Relaxed structures: Ge7C

One point defect at a time was put into Ge7C: Ge vacancy (site 5 of 7); Ge interstitial. The perfect cell has 48 atoms. Its lattice was held, and the atoms relaxed.

A neutral Ge vacancy (site 5 of 7) in Ge7C (P-3m1), 48-atom cell, relaxed in PBEsol (GPAW):
{"group": "P31m", "cell": {"a": 6.631, "c": 25.369}, "sites": [["C", "3c", 0, 0.3317, 0.8357], ["C", "3c", 0, 0.6381, 0.1683], ["Ge", "1a", 0, 0, 0.0525], ["Ge", "1a", 0, 0, 0.2007], ["Ge", "1a", 0, 0, 0.4536], ["Ge", "1a", 0, 0, 0.5488], ["Ge", "1a", 0, 0, 0.7154], ["Ge", "1a", 0, 0, 0.8133], ["Ge", "1a", 0, 0, 0.9558], ["Ge", "2b", "1/3", "2/3", 0.049], ["Ge", "2b", "1/3", "2/3", 0.1902], ["Ge", "2b", "1/3", "2/3", 0.2877], ["Ge", "2b", "1/3", "2/3", 0.4451], ["Ge", "2b", "1/3", "2/3", 0.5426], ["Ge", "2b", "1/3", "2/3", 0.7166], ["Ge", "2b", "1/3", "2/3", 0.8138], ["Ge", "2b", "1/3", "2/3", 0.9535], ["Ge", "3c", 0, 0.261, 0.3121], ["Ge", "3c", 0, 0.3225, 0.4097], ["Ge", "3c", 0, 0.3312, 0.9155], ["Ge", "3c", 0, 0.6613, 0.582], ["Ge", "3c", 0, 0.6613, 0.0905], ["Ge", "3c", 0, 0.6647, 0.6795]]}

A neutral Ge interstitial in Ge7C (P-3m1), 48-atom cell, relaxed in PBEsol (GPAW):
49
Lattice="5.743 3.3157 0 5.743 -3.3157 0 0 0 -25.3686" pbc="T T T"
Ge 3.602 0.034 -24.27
Ge 7.496 -0.03 -24.252
Ge 11.323 0.031 -24.144
Ge 5.549 1.065 -23.371
Ge 9.345 1.148 -23.295
Ge 7.495 -2.176 -23.196
C 5.463 0.984 -21.4
C 9.24 1.201 -21.299
Ge 4.093 -0.286 -20.667
Ge 2.114 1.214 -20.728
Ge 10.379 -0.496 -20.637
Ge 7.266 1.297 -20.482
C 0.8 -0.135 -20.002
Ge 7.816 0.057 -18.361
Ge 4.104 -0.103 -18.206
Ge 0.457 0.01 -18.058
Ge 4.08 2.235 -17.57
Ge 6.041 -1.066 -17.197
Ge 2.26 -1.199 -17.079
Ge 4.028 2.248 -15.01
Ge 5.985 -1.069 -14.763
Ge 2.162 -1.094 -14.678
Ge 0.162 0.001 -13.942
Ge 7.928 -0.015 -13.869
Ge 4.071 0.098 -13.915
Ge 0.126 0.01 -11.501
Ge 3.984 0.043 -11.482
Ge 7.814 0.001 -11.446
Ge 3.974 -2.176 -10.574
Ge 2.041 1.102 -10.568
Ge 5.891 1.13 -10.56
Ge 3.892 -2.186 -8.123
Ge 1.97 1.116 -8.12
Ge 5.807 1.125 -8.112
Ge 0.05 0.02 -7.215
Ge 3.883 0.02 -7.216
Ge 7.717 0.015 -7.224
Ge 5.73 -3.303 -4.774
Ge 3.823 0.016 -4.771
Ge 7.652 0.015 -4.775
C 5.723 -1.1 -4.235
C 9.567 -1.082 -4.234
C 7.623 2.225 -4.238
Ge 5.688 -1.091 -2.219
Ge 9.527 -1.072 -2.219
Ge 7.582 2.241 -2.222
Ge 3.754 0.023 -1.302
Ge 7.594 0.026 -1.288
Ge 11.418 0.034 -1.22
